Crystal record: Hg4SiGe3 (R3m)

Hg4SiGe3 was modelled from Sn4SiGe3 (R3m; itself made from Ge by substitution) by replacing Sn by Hg.

How was it computed?
VASP relaxed the cell in r2SCAN, with PBE PAW potentials (Si, Ge_d, Hg), a 500 eV cutoff, Gaussian smearing of 0.1 eV. That geometry also served for the hybrid HSE06 (VASP). A copy was also relaxed with PBEsol (VASP).

Computing times, on virtual CPUs of a shared Intel Xeon server
Method | k-points | One run
r2SCAN (VASP) | 9×9×9 | 5.3 min on 4 CPUs
PBEsol (VASP) | 9×9×9 | 4.6 min on 2 CPUs
r2SCAN-L (VASP) | 9×9×9 | 4.2 min on 4 CPUs
HSE06 (VASP) | 8×8×8 | 1.7 h on 16 CPUs
One run is the wall time to compute the 8-atom cell from scratch, at fixed geometry with those k-points, plus any analysis of its bands, orbitals and charges, which differs between methods. HSE06 (VASP) takes its exact exchange from every second k-point along each axis.

The cell's proportions changed by 29% as it relaxed. A machine-learned potential finds that this structure, once disturbed, distorts and gains at least 91 meV per atom. HSE06 tends to make a metal's bands too wide and its moments too large, so a GGA is often nearer to measurement. The density of states is a broadened average over interpolated bands, and can be 20% or more from the value at the Fermi level itself.

What does the calculation predict?
Property | r2SCAN | HSE06 | PBEsol
Formation energy (eV/atom) | 0.315 | n/a | 0.267
Volume per atom (Å³) | 26.42 | n/a | 25.53
Density of states at E_F (states/eV per atom) | 0.42 | 0.35 | 0.43

It has no band gap in r2SCAN, and the states at the Fermi level are mainly Ge p and Hg p. It has none in HSE06 either.

What is known of its stability?
At 0 K, the machine-learned potential PET-OMat-S finds a vibration that is very soft or unstable. In r2SCAN it is unstable against its elements.

Where are the atoms?
The crystal is trigonal (R3m). Its primitive cell in JSON:
{"lattice_angstrom": [[0.0, 1.946, -3.3705], [0.0, 1.946, 3.3705], [16.1122, -1.946, -1.1235]], "species": ["Si", "Ge", "Ge", "Ge", "Hg", "Hg", "Hg", "Hg"], "fractional": [[0.6891, 0.3783, 0.0674], [0.0071, 0.0142, 0.0212], [0.4397, 0.8795, 0.3192], [0.4901, 0.9802, 0.4704], [0.7413, 0.4827, 0.224], [0.1864, 0.3728, 0.5592], [0.244, 0.4879, 0.7319], [0.9522, 0.9044, 0.8566]]}